Relaxed structures: InAlNSb

Films of InAlNSb with (11-20) faces were cut to different thicknesses. Each has the bulk's composition, and bare surfaces. Indices refer to the conventional cell of the ordered crystal (P3m1). The in-plane lattice was held at the bulk's, and all atoms relaxed.

InAlNSb (P3m1), relaxed in PBEsol (Quantum ESPRESSO):
{"group": "P3m1", "cell": {"a": 3.869, "c": 6.552}, "sites": [["Al", "1a", 0, 0, 0.9233], ["In", "1b", "1/3", "2/3", 0.5556], ["N", "1a", 0, 0, 0.6386], ["Sb", "1b", "1/3", "2/3", 0.1224]]}

The (11-20) surface of InAlNSb (P3m1), 3.9 Å film, relaxed in PBEsol (Quantum ESPRESSO):
8
Lattice="6.5514 0 0 0 6.7008 0 0 0 14.9383" pbc="T T F"
Sb 5.735 3.63 5.824
In 3.269 3.63 7.042
Al 0.369 1.954 7.469
N 2.156 1.954 7.468
Al 0.369 5.305 7.47
N 2.156 5.304 7.47
In 3.269 0.279 7.896
Sb 5.735 0.28 9.114

The (11-20) surface of InAlNSb (P3m1), 5.8 Å film, relaxed in PBEsol (Quantum ESPRESSO):
12
Lattice="6.5514 0 0 0 6.7008 0 0 0 16.8766" pbc="T T F"
Sb 5.848 3.069 5.959
Al 0.402 5.299 6.742
N 2.189 5.475 6.84
In 3.276 3.701 6.885
In 2.784 0.127 8.438
Sb 5.665 0.154 8.438
N 2.304 2.33 8.438
Al 0.409 2.505 8.438
In 3.276 3.701 9.992
N 2.189 5.475 10.037
Al 0.402 5.299 10.135
Sb 5.848 3.069 10.918

The (11-20) surface of InAlNSb (P3m1), 7.8 Å film, relaxed in PBEsol (Quantum ESPRESSO):
16
Lattice="6.5514 0 0 0 6.7008 0 0 0 18.8148" pbc="T T F"
Sb 5.851 3.203 5.716
Al 0.401 5.208 6.969
In 3.429 3.634 7.062
N 2.18 5.313 7.215
Al 0.416 2.423 8.086
N 2.283 2.277 8.344
In 2.799 0.123 8.555
Sb 5.702 0.155 8.587
Sb 5.702 3.505 10.228
In 2.799 3.473 10.26
N 2.283 5.627 10.471
Al 0.416 5.774 10.729
N 2.18 1.963 11.6
In 3.429 0.284 11.753
Al 0.401 1.858 11.846
Sb 5.851 6.554 13.099

The (11-20) surface of InAlNSb (P3m1), 9.7 Å film, relaxed in PBEsol (Quantum ESPRESSO):
20
Lattice="6.5514 0 0 0 6.7008 0 0 0 20.7531" pbc="T T F"
Sb 5.875 3.085 5.807
Al 0.48 5.192 6.793
In 3.454 3.609 7.151
N 2.229 5.299 7.177
Al 0.435 2.421 8.209
Sb 5.689 0.125 8.294
N 2.299 2.281 8.524
In 2.853 0.097 8.566
Sb 5.708 3.383 10.377
In 2.76 3.488 10.377
Al 0.337 5.747 10.377
N 2.218 5.703 10.377
In 2.853 0.097 12.187
N 2.299 2.281 12.229
Sb 5.689 0.125 12.459
Al 0.435 2.421 12.544
In 3.454 3.609 13.602
N 2.229 5.299 13.577
Al 0.48 5.192 13.96
Sb 5.875 3.085 14.946
